Relaxed structures: Ti4AlN3

The amount of Ge in Ti4AlN3 was varied, by putting it in place of one Al atom in cells of 48 and 32 atoms. In each cell the atoms and the lattice relaxed.

Ge substituting for Al in Ti4AlN3 (P63/mmc), 16.7% Ge, relaxed in PBE (VASP):
{"group": "P-62m", "cell": {"a": 5.186, "c": 23.404}, "sites": [["Al", "2d", "1/3", "2/3", 0.5], ["Al", "3f", 0, 0.6666, 0], ["Ge", "1b", 0, 0, 0.5], ["N", "2e", 0, 0, 0.1449], ["N", "4h", "1/3", "2/3", 0.1449], ["N", "6i", 0, 0.3333, 0.251], ["N", "6i", 0, 0.6662, 0.3566], ["Ti", "2e", 0, 0, 0.3043], ["Ti", "4h", "1/3", "2/3", 0.3048], ["Ti", "6i", 0, 0.3311, 0.4057], ["Ti", "6i", 0, 0.3333, 0.0963], ["Ti", "6i", 0, 0.6665, 0.197]]}

Ge substituting for Al in Ti4AlN3 (P63/mmc), 25% Ge, spin-polarized, relaxed in PBE (VASP):
{"group": "P-6m2", "cell": {"a": 3.0, "c": 46.628}, "sites": [["Al", "1f", "2/3", "1/3", 0.5], ["Al", "2h", "1/3", "2/3", 0.2485], ["Ge", "1e", "2/3", "1/3", 0], ["N", "2g", 0, 0, 0.1229], ["N", "2g", 0, 0, 0.3743], ["N", "2h", "1/3", "2/3", 0.0703], ["N", "2h", "1/3", "2/3", 0.4274], ["N", "2i", "2/3", "1/3", 0.1761], ["N", "2i", "2/3", "1/3", 0.3211], ["Ti", "2g", 0, 0, 0.0457], ["Ti", "2g", 0, 0, 0.2004], ["Ti", "2g", 0, 0, 0.2966], ["Ti", "2g", 0, 0, 0.4519], ["Ti", "2h", "1/3", "2/3", 0.15], ["Ti", "2h", "1/3", "2/3", 0.3472], ["Ti", "2i", "2/3", "1/3", 0.0961], ["Ti", "2i", "2/3", "1/3", 0.4014]]}
